Relaxed structures: HfPt2S2Se4

Hydrostatic pressure was applied to HfPt2S2Se4. The atoms and the lattice relaxed at each pressure.

HfPt2S2Se4 (P3m1), at 0.5 GPa, relaxed in HSE06+D3 (VASP):
{"group": "P3m1", "cell": {"a": 3.658, "c": 16.605}, "sites": [["Hf", "1a", 0, 0, 0.6565], ["Pt", "1a", 0, 0, 0.0112], ["Pt", "1a", 0, 0, 0.3303], ["S", "1b", "1/3", "2/3", 0.4006], ["S", "1c", "2/3", "1/3", 0.5731], ["Se", "1b", "1/3", "2/3", 0.0897], ["Se", "1b", "1/3", "2/3", 0.7535], ["Se", "1c", "2/3", "1/3", 0.253], ["Se", "1c", "2/3", "1/3", 0.9321]]}

HfPt2S2Se4 (P3m1), at 0.5 GPa, relaxed in rev-vdW-DF2 (VASP):
{"group": "P3m1", "cell": {"a": 3.695, "c": 16.199}, "sites": [["Hf", "1a", 0, 0, 0.6558], ["Pt", "1a", 0, 0, 0.0122], ["Pt", "1a", 0, 0, 0.3297], ["S", "1b", "1/3", "2/3", 0.4033], ["S", "1c", "2/3", "1/3", 0.5703], ["Se", "1b", "1/3", "2/3", 0.0943], ["Se", "1b", "1/3", "2/3", 0.7563], ["Se", "1c", "2/3", "1/3", 0.249], ["Se", "1c", "2/3", "1/3", 0.9292]]}

HfPt2S2Se4 (P3m1), at 0.5 GPa, relaxed in r2SCAN+D3(BJ) (VASP):
{"group": "P3m1", "cell": {"a": 3.67, "c": 16.559}, "sites": [["Hf", "1a", 0, 0, 0.6557], ["Pt", "1a", 0, 0, 0.0102], ["Pt", "1a", 0, 0, 0.332], ["S", "1b", "1/3", "2/3", 0.4037], ["S", "1c", "2/3", "1/3", 0.5724], ["Se", "1b", "1/3", "2/3", 0.0899], ["Se", "1b", "1/3", "2/3", 0.7529], ["Se", "1c", "2/3", "1/3", 0.2536], ["Se", "1c", "2/3", "1/3", 0.9297]]}

HfPt2S2Se4 (P3m1), at 1 GPa, relaxed in HSE06+D3 (VASP):
{"group": "P3m1", "cell": {"a": 3.655, "c": 16.369}, "sites": [["Hf", "1a", 0, 0, 0.6563], ["Pt", "1a", 0, 0, 0.0116], ["Pt", "1a", 0, 0, 0.33], ["S", "1b", "1/3", "2/3", 0.4012], ["S", "1c", "2/3", "1/3", 0.5719], ["Se", "1b", "1/3", "2/3", 0.0912], ["Se", "1b", "1/3", "2/3", 0.7547], ["Se", "1c", "2/3", "1/3", 0.2517], ["Se", "1c", "2/3", "1/3", 0.9314]]}

HfPt2S2Se4 (P3m1), at 1 GPa, relaxed in rev-vdW-DF2 (VASP):
{"group": "P3m1", "cell": {"a": 3.691, "c": 16.018}, "sites": [["Hf", "1a", 0, 0, 0.6558], ["Pt", "1a", 0, 0, 0.0123], ["Pt", "1a", 0, 0, 0.3296], ["S", "1b", "1/3", "2/3", 0.404], ["S", "1c", "2/3", "1/3", 0.5693], ["Se", "1b", "1/3", "2/3", 0.0952], ["Se", "1b", "1/3", "2/3", 0.7574], ["Se", "1c", "2/3", "1/3", 0.2481], ["Se", "1c", "2/3", "1/3", 0.9284]]}

HfPt2S2Se4 (P3m1), at 1 GPa, relaxed in r2SCAN+D3(BJ) (VASP):
{"group": "P3m1", "cell": {"a": 3.667, "c": 16.36}, "sites": [["Hf", "1a", 0, 0, 0.6557], ["Pt", "1a", 0, 0, 0.0106], ["Pt", "1a", 0, 0, 0.3315], ["S", "1b", "1/3", "2/3", 0.4041], ["S", "1c", "2/3", "1/3", 0.5714], ["Se", "1b", "1/3", "2/3", 0.0912], ["Se", "1b", "1/3", "2/3", 0.754], ["Se", "1c", "2/3", "1/3", 0.2522], ["Se", "1c", "2/3", "1/3", 0.9293]]}

HfPt2S2Se4 (P3m1), at 1.5 GPa, relaxed in HSE06+D3 (VASP):
{"group": "P3m1", "cell": {"a": 3.652, "c": 16.182}, "sites": [["Hf", "1a", 0, 0, 0.6562], ["Pt", "1a", 0, 0, 0.0119], ["Pt", "1a", 0, 0, 0.3297], ["S", "1b", "1/3", "2/3", 0.4018], ["S", "1c", "2/3", "1/3", 0.5709], ["Se", "1b", "1/3", "2/3", 0.0923], ["Se", "1b", "1/3", "2/3", 0.7557], ["Se", "1c", "2/3", "1/3", 0.2506], ["Se", "1c", "2/3", "1/3", 0.9308]]}

HfPt2S2Se4 (P3m1), at 1.5 GPa, relaxed in rev-vdW-DF2 (VASP):
{"group": "P3m1", "cell": {"a": 3.687, "c": 15.869}, "sites": [["Hf", "1a", 0, 0, 0.6557], ["Pt", "1a", 0, 0, 0.0123], ["Pt", "1a", 0, 0, 0.3296], ["S", "1b", "1/3", "2/3", 0.4047], ["S", "1c", "2/3", "1/3", 0.5684], ["Se", "1b", "1/3", "2/3", 0.0959], ["Se", "1b", "1/3", "2/3", 0.7583], ["Se", "1c", "2/3", "1/3", 0.2474], ["Se", "1c", "2/3", "1/3", 0.9276]]}

HfPt2S2Se4 (P3m1), at 1.5 GPa, relaxed in r2SCAN+D3(BJ) (VASP):
{"group": "P3m1", "cell": {"a": 3.663, "c": 16.187}, "sites": [["Hf", "1a", 0, 0, 0.6557], ["Pt", "1a", 0, 0, 0.011], ["Pt", "1a", 0, 0, 0.3311], ["S", "1b", "1/3", "2/3", 0.4044], ["S", "1c", "2/3", "1/3", 0.5705], ["Se", "1b", "1/3", "2/3", 0.0924], ["Se", "1b", "1/3", "2/3", 0.755], ["Se", "1c", "2/3", "1/3", 0.2511], ["Se", "1c", "2/3", "1/3", 0.9288]]}
